Relaxed structures: CdSn3O4

In CdSn3O4, every Cd atom was replaced by Cu or Zn. Each began in the structure of CdSn3O4, and the atoms and the lattice relaxed within its symmetry.

CuSn3O4 (P4mm), held on the lattice of CdSn3O4, relaxed in rev-vdW-DF2 (VASP):
{"group": "P4mm", "cell": {"a": 3.92, "c": 9.396}, "sites": [["Cu", "1a", 0, 0, 0.0577], ["O", "2c", 0, 0.5, 0.024], ["O", "2c", 0, 0.5, 0.4981], ["Sn", "1a", 0, 0, 0.6192], ["Sn", "1b", 0.5, 0.5, 0.3743], ["Sn", "1b", 0.5, 0.5, 0.9047]]}
